Relaxed structures: LaYO3

Biaxial strain was applied to LaYO3 in the (001) plane. Positive strain is tensile. Indices refer to the conventional cell of the ordered crystal (Cm). The atoms and the rest of the lattice relaxed, so that the only stress is the imposed one.

LaYO3 (Cm), relaxed in LDA (VASP):
{"group": "Cm", "cell": {"a": 14.382, "b": 3.542, "c": 8.8, "beta": 101.24}, "sites": [["La", "2a", 0.134, 0, 0.4917], ["La", "2a", 0.1897, 0, 0.1318], ["La", "2a", 0.3668, 0.5, 0.516], ["O", "2a", 0.0007, 0, 0.9998], ["O", "2a", 0.0293, 0, 0.6704], ["O", "2a", 0.1213, 0.5, 0.2766], ["O", "2a", 0.1754, 0.5, 0.9527], ["O", "2a", 0.215, 0.5, 0.6281], ["O", "2a", 0.2883, 0, 0.3797], ["O", "2a", 0.3288, 0, 0.0253], ["O", "2a", 0.3749, 0, 0.7308], ["O", "2a", 0.4682, 0.5, 0.3305], ["Y", "2a", 0.0288, 0.5, 0.8217], ["Y", "2a", 0.3108, 0.5, 0.8642], ["Y", "2a", 0.4679, 0, 0.1808]]}

LaYO3 (Cm), -1% biaxial strain in the (001) plane, relaxed in LDA (VASP):
{"group": "Cm", "cell": {"a": 14.239, "b": 3.506, "c": 8.859, "beta": 100.82}, "sites": [["La", "2a", 0.1335, 0, 0.4905], ["La", "2a", 0.1903, 0, 0.1328], ["La", "2a", 0.367, 0.5, 0.517], ["O", "2a", 0.001, 0, 0.9999], ["O", "2a", 0.0292, 0, 0.6701], ["O", "2a", 0.1216, 0.5, 0.2762], ["O", "2a", 0.1754, 0.5, 0.9529], ["O", "2a", 0.2143, 0.5, 0.6284], ["O", "2a", 0.2884, 0, 0.3797], ["O", "2a", 0.3292, 0, 0.0249], ["O", "2a", 0.3744, 0, 0.7314], ["O", "2a", 0.468, 0.5, 0.3306], ["Y", "2a", 0.0295, 0.5, 0.8221], ["Y", "2a", 0.3107, 0.5, 0.8631], ["Y", "2a", 0.4675, 0, 0.1802]]}

LaYO3 (Cm), +1% biaxial strain in the (001) plane, relaxed in LDA (VASP):
{"group": "Cm", "cell": {"a": 14.526, "b": 3.577, "c": 8.743, "beta": 101.66}, "sites": [["La", "2a", 0.1346, 0, 0.493], ["La", "2a", 0.1892, 0, 0.1308], ["La", "2a", 0.3665, 0.5, 0.515], ["O", "2a", 0.0004, 0, 0.9997], ["O", "2a", 0.0294, 0, 0.6707], ["O", "2a", 0.1209, 0.5, 0.2771], ["O", "2a", 0.1755, 0.5, 0.9526], ["O", "2a", 0.2157, 0.5, 0.6279], ["O", "2a", 0.2881, 0, 0.3797], ["O", "2a", 0.3285, 0, 0.0255], ["O", "2a", 0.3755, 0, 0.73], ["O", "2a", 0.4683, 0.5, 0.3303], ["Y", "2a", 0.0282, 0.5, 0.8213], ["Y", "2a", 0.311, 0.5, 0.8653], ["Y", "2a", 0.4683, 0, 0.1813]]}

LaYO3 (Cm), +2% biaxial strain in the (001) plane, relaxed in LDA (VASP):
{"group": "Cm", "cell": {"a": 14.67, "b": 3.612, "c": 8.687, "beta": 102.09}, "sites": [["La", "2a", 0.1351, 0, 0.4942], ["La", "2a", 0.1887, 0, 0.1298], ["La", "2a", 0.3662, 0.5, 0.5139], ["O", "2a", 0.0001, 0, 0.9996], ["O", "2a", 0.0297, 0, 0.671], ["O", "2a", 0.1204, 0.5, 0.2778], ["O", "2a", 0.1755, 0.5, 0.9527], ["O", "2a", 0.2165, 0.5, 0.6279], ["O", "2a", 0.2878, 0, 0.3795], ["O", "2a", 0.3281, 0, 0.0255], ["O", "2a", 0.3762, 0, 0.729], ["O", "2a", 0.4683, 0.5, 0.33], ["Y", "2a", 0.0277, 0.5, 0.8207], ["Y", "2a", 0.3112, 0.5, 0.8666], ["Y", "2a", 0.4687, 0, 0.1818]]}

LaYO3 (Cm), +2% biaxial strain in the (001) plane, other dimensions held, relaxed in LDA (VASP):
{"group": "Cm", "cell": {"a": 14.67, "b": 3.612, "c": 8.807, "beta": 101.46}, "sites": [["La", "2a", 0.1349, 0, 0.4932], ["La", "2a", 0.1891, 0, 0.1306], ["La", "2a", 0.3661, 0.5, 0.5146], ["O", "2a", 0.0016, 0, 0], ["O", "2a", 0.0295, 0, 0.6707], ["O", "2a", 0.1203, 0.5, 0.277], ["O", "2a", 0.1754, 0.5, 0.9536], ["O", "2a", 0.216, 0.5, 0.6275], ["O", "2a", 0.2873, 0, 0.3812], ["O", "2a", 0.3286, 0, 0.025], ["O", "2a", 0.3763, 0, 0.7302], ["O", "2a", 0.4678, 0.5, 0.3292], ["Y", "2a", 0.028, 0.5, 0.8207], ["Y", "2a", 0.3102, 0.5, 0.8655], ["Y", "2a", 0.4688, 0, 0.1812]]}
